Relaxed structures from a DFT study of P on N's site in AlN (P63mc)

They can include metastable forms and reference structures, such as a clean host or a free molecule. Learned potentials proposed many of the starting structures, and made any amorphous part.

A periodic cell (Al78N77P, charge +6), relaxed in r2SCAN:
156
Lattice="10.8748 2.6908 4.9791 6.2141 5.3816 -9.9581 -1.5535 8.0724 9.9581" pbc="T T T"
Al 7.978 6.142 -7.342
N 7.738 6.274 -5.534
N 10.843 6.269 -5.547
N 4.604 6.257 -5.369
Al 12.386 7.165 -5.014
Al 6.189 7.169 -4.939
Al 9.313 7.193 -4.941
Al 4.781 4.454 -4.78
P 15.713 9.089 -3.41
N 6.208 7.184 -3.059
N 9.316 7.184 -3.053
N 12.429 7.189 -3.08
N 7.741 9.87 -3.074
N 10.8 9.917 -3.124
N 4.676 4.471 -2.964
N 7.777 4.485 -2.993
N 15.475 7.384 -3.039
N 14.118 9.728 -3.046
Al 12.233 8.985 -2.628
Al 7.752 6.299 -2.457
Al 10.838 6.274 -2.466
Al 6.205 8.975 -2.454
Al 9.271 8.983 -2.485
Al 3.109 3.6 -2.43
Al 6.229 3.56 -2.413
Al 4.672 6.291 -2.424
Al 14.296 8.268 -1.555
N 14.041 6.447 -0.712
N 12.593 8.957 -0.717
N 1.579 0.883 -0.646
N 3.084 3.585 -0.555
N 7.755 6.313 -0.568
N 10.887 6.307 -0.554
N 6.215 8.989 -0.564
N 9.348 8.986 -0.599
N 4.66 11.676 -0.579
N 7.764 11.667 -0.588
N 10.88 11.657 -0.594
N 13.984 11.683 -0.556
N 6.196 3.58 -0.536
N 4.663 6.283 -0.544
Al 3.1 1.795 0.004
Al 4.636 4.494 0.028
Al 10.952 4.536 -0.004
Al 7.673 4.552 -0.005
Al 3.109 7.177 0.018
Al 6.196 7.208 0.032
Al 9.295 7.212 0.003
Al 12.411 7.191 0.038
Al 4.67 9.872 0.028
Al 7.772 9.881 0.01
Al 10.875 9.888 -0.008
Al 6.225 12.561 -0.012
Al 9.313 12.558 0.003
Al 12.404 12.563 0.028
Al 14.001 10.001 0.197
Al 9.278 3.578 1.832
N 3.082 1.791 1.908
N 1.533 4.467 1.903
N 4.634 4.485 1.928
N 7.725 4.516 1.931
N 3.108 7.179 1.91
N 6.199 7.206 1.924
N 9.297 7.21 1.89
N 12.458 7.215 1.891
N 4.636 9.935 1.928
N 7.759 9.878 1.907
N 10.893 9.856 1.879
N 6.187 12.57 1.896
N 9.307 12.557 1.908
N 12.418 12.554 1.926
N 15.532 12.564 1.926
N 13.972 9.898 2.014
N 10.881 4.503 2.086
Al 10.866 6.422 2.441
Al 3.091 3.587 2.505
Al 6.173 3.586 2.481
Al 1.57 6.299 2.493
Al 4.655 6.291 2.493
Al 7.748 6.326 2.486
Al 3.131 8.954 2.492
Al 6.206 8.997 2.512
Al 9.31 9 2.498
Al 7.78 11.639 2.508
Al 10.859 11.653 2.496
Al 9.33 14.336 2.503
Al 12.4 14.336 2.49
Al 12.425 8.998 2.554
Al 4.68 11.691 2.563
Al 13.98 11.698 2.555
Al 10.897 4.502 4.179
N 10.861 6.316 4.346
N -0.02 3.564 4.395
N 3.077 3.579 4.392
N 6.178 3.585 4.41
N 1.556 6.273 4.384
N 4.653 6.301 4.389
N 7.762 6.286 4.395
N 3.116 8.997 4.382
N 6.22 8.978 4.414
N 9.309 8.976 4.404
N 12.418 8.967 4.43
N 10.849 11.648 4.4
N 4.679 11.67 4.44
N 7.755 11.669 4.413
N 13.991 11.675 4.431
N 12.398 14.338 4.417
N 9.364 3.624 4.834
Al 4.598 4.522 4.932
Al 7.67 4.53 4.857
Al 13.963 15.158 4.868
Al 1.554 4.492 5.004
Al 3.1 7.193 4.981
Al 6.198 7.19 4.983
Al 9.31 7.19 4.963
Al 12.418 7.176 4.989
Al 1.602 9.899 4.951
Al 4.678 9.854 5.006
Al 7.762 9.876 5.008
Al 10.862 9.86 4.999
Al 9.307 12.544 5.008
Al 12.41 12.502 4.951
Al 6.234 12.538 5.064
N 1.582 9.923 6.833
N 6.239 7.133 6.89
N 0.005 7.165 6.857
N 3.094 7.201 6.879
N 9.3 7.155 6.869
N 10.864 9.847 6.901
N 4.672 9.864 6.9
N 7.758 9.883 6.935
N 12.422 12.487 6.854
N 9.314 12.554 6.942
Al 12.336 14.2 7.332
Al 0.12 8.922 7.399
Al 1.56 6.275 7.473
Al 4.638 6.318 7.469
Al 7.78 6.291 7.528
Al 3.12 8.984 7.478
Al 6.208 8.951 7.481
Al 9.304 8.986 7.472
Al 10.859 11.623 7.48
Al 7.766 11.661 7.546
Al 10.853 6.528 7.57
N 3.094 8.975 9.379
N 6.195 8.959 9.382
N 9.338 8.958 9.368
N 10.906 11.696 9.393
N 7.78 11.674 9.611
Al 7.763 9.765 9.941
Al 10.894 9.86 9.948
Al 9.319 7.189 10.01
Al 4.643 9.858 9.981
N 7.76 9.836 11.884
N 4.65 9.867 11.887
Al 9.344 8.968 12.45

A periodic cell (Al78N77P, charge +5, atomic moments summing to 0.4 μB), relaxed in r2SCAN:
156
Lattice="10.8748 2.6908 4.9791 6.2141 5.3816 -9.9581 -1.5535 8.0724 9.9581" pbc="T T T"
Al 7.824 6.332 -7.414
N 10.842 6.269 -5.551
N 7.737 6.277 -5.537
N 4.586 6.253 -5.386
Al 6.189 7.175 -4.959
Al 9.299 7.189 -4.966
Al 12.379 7.166 -5.024
Al 7.787 4.486 -4.924
Al 4.777 4.456 -4.793
P 15.651 9.065 -3.389
N 6.197 7.183 -3.067
N 9.309 7.189 -3.066
N 12.417 7.189 -3.086
N 15.421 7.324 -3.066
N 14.031 9.72 -3.078
N 7.731 9.879 -3.084
N 10.781 9.921 -3.135
N 4.671 4.472 -2.975
N 7.778 4.48 -3.009
Al 12.218 8.992 -2.643
Al 7.745 6.297 -2.478
Al 10.827 6.275 -2.481
Al 6.196 8.977 -2.474
Al 9.256 8.988 -2.499
Al 3.102 3.603 -2.441
Al 6.228 3.563 -2.429
Al 4.662 6.293 -2.438
Al 14.259 8.252 -1.555
N 1.586 0.893 -0.658
N 14.024 6.444 -0.717
N 12.572 8.956 -0.719
N 3.083 3.593 -0.57
N 6.193 3.582 -0.551
N 4.657 6.289 -0.556
N 7.75 6.314 -0.584
N 10.873 6.307 -0.566
N 6.208 8.995 -0.577
N 9.336 8.992 -0.608
N 4.654 11.685 -0.59
N 7.751 11.679 -0.594
N 10.873 11.661 -0.605
N 13.978 11.682 -0.571
Al 3.109 1.805 0.008
Al 4.634 4.498 0.016
Al 10.941 4.534 -0.017
Al 7.672 4.553 -0.018
Al 3.102 7.182 0.011
Al 6.191 7.212 0.015
Al 9.285 7.217 -0.009
Al 12.394 7.189 0.033
Al 4.666 9.881 0.016
Al 7.761 9.893 0.003
Al 10.867 9.891 -0.017
Al 6.215 12.58 -0.003
Al 9.306 12.567 -0.005
Al 12.401 12.563 0.014
Al 13.993 10.004 0.181
Al 9.275 3.578 1.826
N 3.124 1.805 1.896
N 1.557 4.505 1.894
N 4.644 4.499 1.914
N 7.721 4.521 1.916
N 3.105 7.189 1.903
N 6.198 7.218 1.911
N 9.291 7.218 1.879
N 12.449 7.216 1.882
N 4.633 9.947 1.916
N 7.748 9.908 1.902
N 10.883 9.858 1.87
N 6.16 12.643 1.899
N 9.303 12.562 1.895
N 12.411 12.553 1.913
N 15.522 12.566 1.91
N 13.964 9.899 2
N 10.874 4.507 2.072
Al 10.856 6.417 2.439
Al 3.095 3.596 2.485
Al 6.169 3.584 2.466
Al 1.563 6.292 2.488
Al 4.653 6.3 2.48
Al 7.743 6.331 2.476
Al 3.127 8.96 2.481
Al 6.203 9.011 2.5
Al 9.295 9.011 2.492
Al 12.417 9 2.542
Al 4.674 11.713 2.546
Al 7.746 11.692 2.5
Al 10.848 11.656 2.484
Al 13.974 11.7 2.541
Al 9.314 14.34 2.496
Al 12.394 14.335 2.477
Al 10.902 4.512 4.237
N 10.864 6.327 4.334
N -0.021 3.572 4.395
N 3.07 3.584 4.379
N 6.164 3.583 4.389
N 1.555 6.285 4.381
N 4.65 6.307 4.38
N 7.759 6.286 4.383
N 3.112 9.006 4.372
N 6.217 8.982 4.403
N 9.305 8.969 4.399
N 12.414 8.976 4.414
N 10.841 11.646 4.388
N 4.673 11.676 4.426
N 7.751 11.668 4.406
N 13.986 11.679 4.418
N 12.388 14.335 4.4
N 9.348 3.621 4.841
Al 4.584 4.523 4.918
Al 7.649 4.529 4.853
Al 1.594 9.903 4.942
Al 12.401 12.501 4.939
Al 13.951 15.151 4.873
Al 1.536 4.495 4.982
Al 3.096 7.199 4.97
Al 6.197 7.194 4.973
Al 9.314 7.181 4.973
Al 12.423 7.187 4.993
Al 4.676 9.863 4.993
Al 7.762 9.877 4.999
Al 10.857 9.858 4.992
Al 9.3 12.547 4.996
N -0.004 7.174 6.848
N 1.575 9.925 6.822
N 12.409 12.477 6.843
N 6.24 7.133 6.878
N 9.343 7.096 6.871
N 3.089 7.207 6.87
N 10.861 9.846 6.891
N 4.675 9.865 6.887
N 7.775 9.862 6.926
N 9.307 12.553 6.931
Al 12.325 14.191 7.315
Al 0.106 8.933 7.395
Al 1.551 6.284 7.464
Al 4.633 6.321 7.457
Al 7.787 6.278 7.51
Al 10.935 6.307 7.505
Al 6.213 8.948 7.468
Al 9.329 8.934 7.463
Al 3.116 8.991 7.466
Al 7.765 11.647 7.529
Al 10.848 11.615 7.47
N 3.095 8.98 9.361
N 6.191 8.959 9.368
N 9.336 8.959 9.357
N 10.898 11.698 9.382
N 7.776 11.672 9.593
Al 7.763 9.764 9.925
Al 10.889 9.861 9.939
Al 9.33 7.185 9.98
Al 4.641 9.859 9.971
N 7.755 9.834 11.863
N 4.651 9.865 11.874
Al 9.337 8.968 12.439

A periodic cell (Al32N31P, charge +6), relaxed in HSE06:
64
Lattice="7.7677 2.6908 -4.9791 -1.5535 8.0724 -4.9791 7.7677 2.6908 4.9791" pbc="T T T"
N 7.784 9.904 -8.069
N 4.662 10.155 -7.88
Al 6.253 9.049 -7.419
N 3.212 9.144 -5.658
N 7.841 6.328 -5.631
N 9.381 8.968 -5.603
N 10.867 11.675 -5.562
N 4.712 6.332 -5.529
N 6.284 8.963 -5.537
Al 12.462 12.523 -5.361
Al 0.054 7.203 -4.987
Al 3.142 7.212 -5.007
Al 6.301 7.169 -4.979
Al 9.375 7.19 -5.026
Al 7.838 9.844 -4.985
Al 10.893 9.882 -5.011
Al 4.816 9.695 -4.761
P 6.43 3.693 -3.421
N 10.894 4.501 -3.085
N 1.559 4.553 -3.143
N 9.362 7.134 -3.121
N 3.165 7.178 -3.115
N 6.265 7.166 -3.089
N 10.928 9.847 -3.117
N 7.835 9.85 -3.111
N 13.966 9.969 -3.079
N 4.878 4.371 -3
N 12.403 7.241 -2.932
N 4.708 9.83 -2.875
Al 3.005 3.609 -2.635
Al 10.877 11.579 -2.638
Al -0.002 3.75 -2.547
Al 1.6 6.312 -2.513
Al 4.728 6.31 -2.472
Al 3.102 8.929 -2.473
Al 6.337 8.952 -2.464
Al 9.381 8.964 -2.516
Al 9.504 3.5 -2.411
Al 10.877 6.276 -2.44
Al 7.797 6.459 -2.428
Al 12.473 9.046 -2.429
Al 5.087 2.936 -1.458
Al 0.074 1.831 -0.792
N 3.313 3.586 -0.703
N 1.632 0.901 -0.641
N 9.323 3.609 -0.578
N 4.697 6.342 -0.596
N 7.784 6.273 -0.585
N 10.882 6.298 -0.554
N 6.29 8.989 -0.584
N 9.373 9.017 -0.627
N 6.177 3.568 -0.096
N 14.073 6.33 -0.15
Al 12.381 7.246 -0.116
Al 3.104 1.798 0.016
Al 7.826 4.521 0.026
Al 10.897 4.515 -0.012
Al 6.23 7.225 0.02
Al 9.335 7.24 -0.04
Al 4.583 4.712 0.196
Al 6.191 3.594 1.913
N 10.939 4.513 1.878
N 7.806 4.518 2.098
Al 9.449 3.528 2.436

A periodic cell (Al32N31P, charge +5, net moment 1 μB), relaxed in HSE06:
64
Lattice="7.7677 2.6908 -4.9791 -1.5535 8.0724 -4.9791 7.7677 2.6908 4.9791" pbc="T T T"
N 7.766 9.986 -8.048
N 4.616 10.123 -7.908
Al 6.255 9.075 -7.422
Al 7.837 4.523 -5.747
N 3.211 9.139 -5.66
N 7.848 6.33 -5.635
N 9.383 8.973 -5.61
N 10.873 11.67 -5.557
N 4.715 6.337 -5.529
N 6.289 8.957 -5.534
Al 12.466 12.513 -5.353
Al 0.05 7.221 -4.965
Al 3.145 7.217 -5
Al 6.314 7.16 -4.96
Al 9.379 7.201 -5.018
Al 7.845 9.856 -4.99
Al 10.895 9.877 -5.012
Al 4.821 9.69 -4.761
P 6.369 3.679 -3.433
N 10.957 4.507 -3.088
N 1.544 4.583 -3.138
N 6.324 7.098 -3.071
N 3.18 7.175 -3.111
N 9.396 7.179 -3.129
N 7.837 9.845 -3.108
N 10.928 9.845 -3.115
N 13.966 9.986 -3.078
N 4.803 4.356 -3.028
N 12.425 7.244 -2.925
N 4.74 9.805 -2.878
Al 2.987 3.623 -2.637
Al -0.006 3.754 -2.551
Al 10.865 11.575 -2.645
Al 4.745 6.292 -2.478
Al 7.894 6.261 -2.461
Al 10.879 6.277 -2.455
Al 1.577 6.36 -2.515
Al 3.112 8.926 -2.47
Al 6.371 8.897 -2.461
Al 9.377 8.961 -2.509
Al 9.391 3.679 -2.44
Al 12.479 9.056 -2.431
Al 5.068 2.922 -1.458
N 3.314 3.586 -0.701
N 1.634 0.907 -0.646
N 4.702 6.335 -0.595
N 7.783 6.283 -0.558
N 10.864 6.297 -0.564
N 6.298 8.99 -0.579
N 9.371 9.032 -0.614
N 9.338 3.6 -0.543
N 14.042 6.32 -0.18
N 6.178 3.558 -0.103
Al 12.36 7.246 -0.137
Al 3.106 1.799 0.03
Al 7.835 4.524 0.016
Al 10.894 4.51 -0.015
Al 6.244 7.222 0.013
Al 9.319 7.247 -0.04
Al 4.591 4.705 0.202
Al 6.203 3.576 1.927
N 10.93 4.52 1.882
N 7.802 4.52 2.108
Al 9.439 3.527 2.429

A periodic cell (Al32N31P, charge +4), relaxed in HSE06:
64
Lattice="7.7677 2.6908 -4.9791 -1.5535 8.0724 -4.9791 7.7677 2.6908 4.9791" pbc="T T T"
N 7.856 9.779 -8.058
N 4.839 10.101 -7.988
Al 3.088 8.963 -7.457
Al 6.31 8.961 -7.418
N 7.785 6.315 -5.63
N 6.248 8.95 -5.55
N 3.149 8.999 -5.594
N 9.365 8.966 -5.558
N 10.905 11.704 -5.55
N 4.683 6.282 -5.515
N 6.407 3.683 -5.055
Al 0.053 7.171 -4.988
Al 3.118 7.185 -4.972
Al 6.239 7.151 -4.962
Al 9.311 7.173 -4.976
Al 7.803 9.833 -4.994
Al 10.878 9.905 -4.969
Al 12.467 12.52 -5.035
Al 4.639 4.536 -4.859
Al 4.702 9.744 -4.929
P 7.234 3.601 -3.519
N 1.526 4.5 -3.115
N 10.89 4.492 -3.083
N 9.319 7.145 -3.071
N 3.114 7.222 -3.079
N 6.208 7.176 -3.063
N 7.801 9.823 -3.117
N 10.91 9.908 -3.075
N 13.935 9.908 -3.082
N 4.476 4.538 -2.975
N 12.376 7.223 -3.002
N 4.682 9.85 -3.037
Al -0.028 3.735 -2.554
Al 9.511 3.437 -2.493
Al 2.978 3.583 -2.478
Al 1.633 6.251 -2.476
Al 4.627 6.332 -2.457
Al 3.125 8.979 -2.472
Al 6.245 8.991 -2.477
Al 9.368 8.976 -2.497
Al 10.867 6.267 -2.436
Al 7.75 6.516 -2.383
Al 12.428 9.004 -2.416
Al 5.674 3.596 -1.997
Al 0.1 1.819 -0.876
N 1.656 0.868 -0.694
N 3.106 3.587 -0.581
N 9.323 3.591 -0.617
N 4.659 6.322 -0.57
N 7.776 6.277 -0.56
N 10.921 6.294 -0.562
N 6.25 8.985 -0.581
N 9.357 8.972 -0.614
N 6.167 3.617 -0.22
Al 3.13 1.802 -0.004
Al 7.848 4.524 0.016
Al 10.907 4.518 -0.016
Al 6.193 7.201 0.021
Al 9.369 7.208 -0.004
Al 4.48 4.624 0.124
Al 6.164 3.592 1.865
N 10.926 4.505 1.867
N 7.799 4.496 2.063
Al 9.471 3.498 2.405

A periodic cell (Al32N31P, charge +3, net moment 1 μB), relaxed in HSE06:
64
Lattice="7.7677 2.6908 -4.9791 -1.5535 8.0724 -4.9791 7.7677 2.6908 4.9791" pbc="T T T"
N 4.635 9.86 -8.033
N 7.818 9.786 -7.896
Al 3.069 8.951 -7.409
Al 6.188 8.973 -7.416
Al 7.642 4.561 -5.849
N 7.724 6.383 -5.661
N 4.626 6.302 -5.552
N 3.023 8.994 -5.517
N 6.163 8.968 -5.542
N 9.336 8.96 -5.529
N 10.893 11.659 -5.529
Al 4.636 4.529 -4.965
Al 6.167 7.18 -4.965
Al 9.294 7.172 -4.962
Al 4.623 9.848 -4.966
Al 12.422 12.588 -4.962
Al 3.08 7.195 -4.937
Al 7.746 9.719 -4.943
Al 10.866 9.875 -4.93
Al -0.041 7.172 -4.807
P 8.114 4.289 -3.454
N 1.568 4.484 -3.095
N 4.615 4.495 -3.058
N 6.186 7.216 -3.058
N 9.317 7.207 -3.054
N 12.366 7.211 -3.103
N 7.758 9.839 -3.05
N 4.672 9.86 -3.095
N 13.923 9.909 -3.102
N 3.109 7.179 -3.045
N 10.852 9.883 -3.039
N 10.973 4.489 -2.917
Al -0.032 3.764 -2.568
Al 4.65 6.289 -2.467
Al 12.402 8.989 -2.472
Al 6 3.494 -2.426
Al 3.064 3.584 -2.444
Al 1.621 6.223 -2.437
Al 10.862 6.306 -2.437
Al 7.745 6.518 -2.426
Al 3.193 8.945 -2.437
Al 6.199 9.015 -2.444
Al 9.321 9.018 -2.43
Al 9.668 3.392 -2.146
N 13.873 6.27 -0.682
N 6.19 3.608 -0.571
N 4.637 6.296 -0.583
N 7.742 6.296 -0.571
N 10.853 6.33 -0.563
N 3.063 3.565 -0.548
N 6.215 9.025 -0.549
N 9.261 9.036 -0.538
N 9.338 3.582 -0.274
Al 4.594 4.525 0.004
Al 7.684 4.537 0.002
Al 10.995 4.583 0.036
Al 6.15 7.219 0.004
Al 9.321 7.224 0.013
N 1.25 1.076 0.085
Al 3.093 1.837 0.172
Al 9.345 3.578 1.827
N 10.897 4.513 1.929
N 7.727 4.512 2.065
Al 6.049 3.533 2.411

A periodic cell (Al32N31P, charge +2, net moment 2 μB), relaxed in HSE06:
64
Lattice="7.7677 2.6908 -4.9791 -1.5535 8.0724 -4.9791 7.7677 2.6908 4.9791" pbc="T T T"
N 7.821 9.802 -8.044
N 4.655 9.872 -8.044
Al 6.227 8.988 -7.446
Al 7.774 4.482 -5.636
N 7.762 6.323 -5.617
N 3.119 8.964 -5.565
N 6.22 8.974 -5.561
N 9.334 8.958 -5.558
N 10.893 11.657 -5.558
N 4.665 6.278 -5.545
Al 4.649 4.493 -4.971
Al 0.018 7.166 -4.967
Al 3.113 7.174 -4.961
Al 6.203 7.184 -4.971
Al 9.318 7.17 -4.973
Al 4.669 9.836 -4.961
Al 7.778 9.824 -4.956
Al 10.876 9.867 -4.974
Al 12.433 12.565 -4.973
P 7.817 4.457 -3.206
N 1.55 4.474 -3.084
N 4.575 4.492 -3.066
N 10.96 4.474 -3.065
N 3.11 7.176 -3.066
N 6.167 7.248 -3.066
N 9.315 7.18 -3.065
N 12.387 7.196 -3.069
N 7.783 9.838 -3.072
N 4.67 9.877 -3.084
N 10.882 9.864 -3.078
N 13.945 9.895 -3.069
Al 3.049 3.574 -2.467
Al 1.599 6.233 -2.473
Al 4.649 6.287 -2.474
Al 10.867 6.261 -2.467
Al 3.171 8.955 -2.473
Al 6.199 9.029 -2.467
Al 9.352 8.993 -2.471
Al 12.42 8.976 -2.461
Al 10.871 11.624 -2.471
Al 9.618 3.42 -2.367
Al 5.906 3.475 -2.346
Al 7.714 6.605 -2.345
N 1.605 0.869 -0.648
N 3.097 3.576 -0.571
N 4.658 6.282 -0.583
N 10.875 6.273 -0.582
N 13.941 6.264 -0.639
N 6.221 8.986 -0.571
N 9.333 8.963 -0.586
N 6.195 3.593 -0.517
N 9.349 3.574 -0.513
N 7.756 6.295 -0.517
Al 3.126 1.786 0.013
Al 4.615 4.515 0.035
Al 7.775 4.482 0.033
Al 10.918 4.5 0.023
Al 6.167 7.202 0.035
Al 9.353 7.186 0.018
N 10.908 4.488 1.907
N 7.766 4.487 2.018
Al 9.399 3.545 2.42
Al 6.13 3.569 2.424
Al 7.743 6.363 2.424

A periodic cell (Al32N31P, charge +1, net moment 1 μB), relaxed in HSE06:
64
Lattice="7.7677 2.6908 -4.9791 -1.5535 8.0724 -4.9791 7.7677 2.6908 4.9791" pbc="T T T"
N 4.62 9.81 -8.049
N 7.826 9.798 -8.046
Al 6.218 8.986 -7.459
N 7.765 6.327 -5.622
N 3.113 8.96 -5.56
N 6.221 8.978 -5.566
N 9.336 8.964 -5.564
N 10.89 11.656 -5.564
Al 7.762 4.49 -5.481
N 4.669 6.278 -5.55
Al 4.649 4.488 -4.972
Al 0.016 7.171 -4.964
Al 3.117 7.174 -4.958
Al 6.209 7.189 -4.972
Al 9.321 7.18 -4.964
Al 4.666 9.841 -4.965
Al 7.779 9.833 -4.957
Al 10.88 9.867 -4.975
Al 12.427 12.56 -4.965
N 1.553 4.471 -3.084
N 4.576 4.478 -3.07
P 7.781 4.483 -3.088
N 10.967 4.475 -3.067
N 3.124 7.17 -3.064
N 9.353 7.245 -3.07
N 12.4 7.195 -3.075
N 6.181 7.258 -3.07
N 4.676 9.879 -3.085
N 7.782 9.855 -3.069
N 10.885 9.864 -3.08
N 13.955 9.887 -3.074
Al 3.057 3.572 -2.468
Al 1.601 6.233 -2.477
Al 4.674 6.275 -2.481
Al 10.866 6.273 -2.48
Al 3.173 8.957 -2.477
Al 6.206 9.027 -2.468
Al 9.358 9.008 -2.473
Al 12.423 8.976 -2.472
Al 10.863 11.615 -2.474
Al 5.953 3.443 -2.397
Al 9.595 3.434 -2.384
Al 7.766 6.582 -2.395
N 1.59 0.879 -0.636
N 3.095 3.578 -0.57
N 4.665 6.28 -0.586
N 10.874 6.274 -0.587
N 13.94 6.262 -0.645
N 6.22 8.991 -0.57
N 9.336 8.974 -0.581
N 6.187 3.58 -0.531
N 9.355 3.572 -0.519
N 7.764 6.313 -0.529
Al 3.122 1.787 0.015
Al 4.627 4.505 0.023
Al 7.769 4.488 -0.001
Al 10.913 4.497 0.022
Al 6.183 7.201 0.024
Al 9.349 7.19 0.015
N 10.895 4.484 1.91
N 7.763 4.491 1.964
Al 6.153 3.578 2.428
Al 9.366 3.566 2.43
Al 7.748 6.341 2.428

A periodic cell (Al32N31P), relaxed in HSE06:
64
Lattice="7.7677 2.6908 -4.9791 -1.5535 8.0724 -4.9791 7.7677 2.6908 4.9791" pbc="T T T"
N 4.617 9.816 -8.047
N 7.825 9.801 -8.048
Al 6.216 8.991 -7.462
N 7.762 6.33 -5.659
N 3.11 8.955 -5.556
N 6.218 8.978 -5.567
N 9.338 8.959 -5.559
N 10.894 11.654 -5.56
N 4.668 6.276 -5.544
Al 7.767 4.487 -5.316
Al 0.014 7.19 -4.971
Al 3.117 7.172 -4.954
Al 6.224 7.18 -4.978
Al 9.302 7.167 -4.967
Al 4.66 9.837 -4.956
Al 7.779 9.831 -4.954
Al 10.88 9.865 -4.972
Al 12.428 12.581 -4.967
N 1.559 4.473 -3.08
N 4.58 4.474 -3.071
P 7.774 4.483 -3.097
N 10.961 4.471 -3.069
N 3.124 7.168 -3.058
N 9.345 7.241 -3.067
N 12.391 7.2 -3.07
N 6.184 7.253 -3.071
N 7.777 9.848 -3.071
N 4.675 9.87 -3.08
N 10.879 9.865 -3.077
N 13.943 9.89 -3.07
Al 3.061 3.57 -2.465
Al 1.596 6.233 -2.473
Al 4.682 6.268 -2.486
Al 10.86 6.268 -2.483
Al 3.169 8.958 -2.473
Al 6.207 9.02 -2.465
Al 9.347 9.004 -2.471
Al 12.419 8.977 -2.466
Al 10.859 11.621 -2.471
Al 5.986 3.463 -2.375
Al 9.559 3.452 -2.373
Al 7.764 6.541 -2.374
N 1.597 0.873 -0.682
N 13.937 6.26 -0.68
N 3.087 3.575 -0.566
N 4.665 6.278 -0.588
N 10.871 6.273 -0.588
N 6.217 8.996 -0.567
N 9.337 8.977 -0.577
N 6.159 3.565 -0.503
N 9.373 3.56 -0.501
N 7.761 6.341 -0.503
Al 7.766 4.489 -0.058
Al 3.103 1.776 0.008
Al 4.619 4.499 0.032
Al 10.914 4.495 0.025
Al 6.182 7.208 0.032
Al 9.347 7.193 0.024
Al 12.431 7.168 0.001
N 7.76 4.491 1.889
N 10.897 4.488 1.908
Al 6.174 3.59 2.416
Al 9.342 3.578 2.415
Al 7.747 6.316 2.416

A periodic cell (Al32N31P, charge -1, net moment 1 μB), relaxed in HSE06:
64
Lattice="7.7677 2.6908 -4.9791 -1.5535 8.0724 -4.9791 7.7677 2.6908 4.9791" pbc="T T T"
N 4.604 9.824 -8.038
N 7.809 9.817 -8.047
Al 6.204 8.99 -7.47
N 7.764 6.324 -5.679
N 4.657 6.265 -5.571
N 3.122 8.954 -5.553
N 6.221 8.975 -5.583
N 9.333 8.956 -5.579
N 10.885 11.648 -5.551
Al 7.767 4.493 -5.276
Al 0.011 7.177 -4.971
Al 6.214 7.168 -5.002
Al 9.317 7.157 -4.994
Al 7.781 9.846 -4.978
Al 10.865 9.853 -4.957
Al 12.412 12.582 -4.957
Al 3.131 7.173 -4.947
Al 4.676 9.828 -4.933
N 1.56 4.476 -3.077
N 4.582 4.465 -3.076
N 10.982 4.456 -3.074
P 7.766 4.599 -3.054
N 3.118 7.164 -3.052
N 6.117 7.223 -3.135
N 9.42 7.212 -3.134
N 12.421 7.179 -3.073
N 4.716 9.846 -3.056
N 10.839 9.849 -3.063
N 7.778 9.919 -3.126
N 13.927 9.887 -3.065
Al 3.067 3.571 -2.477
Al 1.585 6.243 -2.485
Al 4.671 6.261 -2.49
Al 10.878 6.259 -2.497
Al 3.192 8.948 -2.467
Al 12.393 8.964 -2.481
Al 10.85 11.611 -2.469
Al 6.01 3.476 -2.38
Al 9.534 3.481 -2.404
Al 9.253 8.949 -2.446
Al 6.305 8.958 -2.437
Al 7.766 6.728 -2.325
N 1.595 0.874 -0.668
N 13.939 6.264 -0.664
N 3.106 3.562 -0.59
N 4.66 6.272 -0.582
N 10.868 6.272 -0.594
N 6.165 3.549 -0.504
N 9.374 3.567 -0.536
N 6.19 9.008 -0.52
N 9.356 8.991 -0.536
N 7.757 6.31 -0.446
Al 3.115 1.772 0.006
Al 4.63 4.486 0.031
Al 7.767 4.476 -0.049
Al 10.902 4.49 0.019
Al 6.186 7.207 0.037
Al 9.335 7.196 0.024
Al 12.426 7.169 -0.003
N 7.761 4.486 1.898
N 10.894 4.492 1.902
Al 6.198 3.567 2.432
Al 9.339 3.593 2.424
Al 7.74 6.309 2.402

A periodic cell (Al32N31P, charge +1, net moment 1 μB), relaxed in HSE06:
64
Lattice="7.7677 2.6908 -4.9791 -1.5535 8.0724 -4.9791 7.7677 2.6908 4.9791" pbc="T T T"
N 7.822 9.808 -8.05
N 4.654 9.879 -8.046
Al 6.228 8.99 -7.452
N 7.76 6.332 -5.658
N 3.12 8.961 -5.564
N 6.22 8.979 -5.564
N 9.337 8.957 -5.558
N 10.897 11.657 -5.557
N 4.665 6.278 -5.545
Al 7.78 4.486 -5.419
Al 0.019 7.184 -4.979
Al 3.114 7.173 -4.961
Al 6.217 7.181 -4.983
Al 9.303 7.162 -4.982
Al 4.664 9.838 -4.953
Al 7.781 9.826 -4.95
Al 10.878 9.867 -4.974
Al 12.434 12.584 -4.981
P 7.81 4.456 -3.169
N 1.556 4.476 -3.084
N 4.581 4.489 -3.069
N 10.955 4.47 -3.07
N 3.112 7.175 -3.064
N 6.173 7.245 -3.071
N 9.309 7.179 -3.067
N 12.384 7.2 -3.067
N 7.78 9.835 -3.074
N 4.672 9.871 -3.081
N 10.879 9.866 -3.077
N 13.941 9.896 -3.069
Al 3.055 3.574 -2.468
Al 1.594 6.234 -2.474
Al 4.655 6.283 -2.48
Al 10.866 6.26 -2.472
Al 3.168 8.96 -2.473
Al 6.202 9.024 -2.467
Al 9.344 8.992 -2.473
Al 12.42 8.977 -2.461
Al 10.869 11.634 -2.473
Al 9.592 3.434 -2.352
Al 5.936 3.496 -2.329
Al 7.712 6.572 -2.336
N 1.612 0.866 -0.691
N 13.938 6.265 -0.675
N 3.092 3.576 -0.57
N 4.661 6.28 -0.586
N 10.872 6.272 -0.585
N 6.22 8.99 -0.57
N 9.336 8.965 -0.586
N 6.171 3.58 -0.497
N 9.371 3.562 -0.497
N 7.755 6.319 -0.504
Al 3.111 1.776 0.001
Al 4.612 4.509 0.042
Al 7.774 4.481 -0.009
Al 10.919 4.497 0.029
Al 6.171 7.207 0.04
Al 9.351 7.189 0.024
Al 12.428 7.174 -0.002
N 7.766 4.489 1.928
N 10.909 4.493 1.906
Al 6.163 3.586 2.42
Al 9.367 3.563 2.413
Al 7.746 6.329 2.419
